Computed properties of ScAl2InN4 (Pmmm)

This crystal was built from Sc3InN4 (Pmmm; itself made from ScN by substitution) by replacing 66.7% of the Sc by Al in an ordered pattern.

Method
The geometry is from LDA (our DFT code, 420 eV cutoff) under symmetry constraints. Single-point runs followed with the hybrid B3LYP (VASP). Values from the machine-learned potential MACE-MPA-0+D3(BJ) follow a separate relaxation.

Computing times, on virtual CPUs of a shared Intel Xeon (Granite Rapids) server
Method | k-points | One run
LDA (our DFT code) | 8×6×4 | 24 s on 1 CPU
r2SCAN (our DFT code) | 8×6×4 | 15 s on 1 CPU
B3LYP (VASP) | 5×3×2 | not given
MACE-MPA-0+D3(BJ) | n/a | under 1 s on 1 CPU
One run is the wall time to compute the 8-atom cell from scratch, at fixed geometry with those k-points, plus any analysis of its bands, orbitals and charges, which differs between methods.

A machine-learned potential finds that this structure, once disturbed, distorts and gains at least 69 meV per atom. The B3LYP k-mesh misses a band edge, which was reached by a step of 0.59 eV along the LDA bands.

Properties
Property | Method and value
Band gap (eV) | LDA gives 1.88, B3LYP gives 3.55
Formation energy (eV/atom) | LDA gives −1.126, MACE-MPA-0+D3(BJ) gives −0.988
Volume per atom (Å³) | LDA gives 10.07, MACE-MPA-0+D3(BJ) gives 10.34
Bulk modulus (GPa) | LDA gives 233, MACE-MPA-0+D3(BJ) gives 246
Harmonic-mean electron mass (m_e) | LDA gives 0.336
Mean electronic permittivity | LDA gives 7.20

In LDA the gap is indirect; the valence edge is mainly N p; the conduction edge is mainly Al s.

Stability
At 0 K, LDA finds it unstable, with imaginary vibration at the zone centre (down to 95i cm⁻¹).

Structure
The crystal is orthorhombic (Pmmm). Its primitive cell in POSCAR format:
ScAl2InN4
1.0
3.0635 0 0
0 4.3248 0
0 0 6.0785
N Sc Al In
4 1 2 1
Direct
0 0.5 0.5
0 0.5 0
0.5 0 0.2589
0.5 0 0.7411
0 0 0.5
0.5 0.5 0.7441
0.5 0.5 0.2559
0 0 0